Crystal record: LaBiTi2O6 (P4/mmm)

This crystal was derived from LaYAl2O6 (P4/mmm; itself made from LaAlO3 by substitution) by replacing Y by Bi, then replacing Al by Ti.

Method
The geometry is from PBE (VASP, 520 eV cutoff) under symmetry constraints. Single-point runs followed with rSCAN (VASP). Values from the machine-learned potential SevenNet-l3i5 follow a separate relaxation.

Computing times, on virtual CPUs of a shared server
Method | k-points | One run
PBE (VASP) | 8×8×4 | 5.1 min on 2 CPUs
rSCAN (VASP) | 8×8×4 | 19 min on 6 CPUs
SevenNet-l3i5 | n/a | under 1 s on 1 CPU
One run is the wall time to compute the 10-atom cell from scratch, at fixed geometry with those k-points, plus any analysis of its bands, orbitals and charges, which differs between methods.

A machine-learned potential finds that this structure, once disturbed, distorts and gains at least 43 meV per atom. The density of states is a broadened average over interpolated bands, and can be 20% or more from the value at the Fermi level itself. PBE often misses the gap of magnetic compounds like this one. The spins were started parallel, and another order may lie lower.

Structure
The crystal is tetragonal (P4/mmm). Its primitive cell in POSCAR format:
LaBiTi2O6
1.0
3.9519 0 0
0 3.9519 0
0 0 8.0393
O Ti Bi La
6 2 1 1
Direct
0.5 0 0.7295
0 0.5 0.7295
0 0 0
0.5 0 0.2705
0 0.5 0.2705
0 0 0.5
0 0 0.7466
0 0 0.2534
0.5 0.5 0
0.5 0.5 0.5

Properties
Property | PBE | SevenNet-l3i5 | rSCAN
Formation energy (eV/atom) | −2.596 | −2.609 | n/a
Spin moment per atom (μB) | 0.04 | n/a | 0.14
Volume per atom (Å³) | 12.56 | 12.40 | n/a
Bulk modulus (GPa) | n/a | 158 | n/a
Density of states at E_F (states/eV per atom) | 0.63 | n/a | 0.51

It has no band gap in PBE, and the states at the Fermi level are mainly Ti d and Bi p.

Stability
At 0 K, SevenNet-l3i5 finds it unstable, with imaginary vibration at the zone centre (down to 93i cm⁻¹).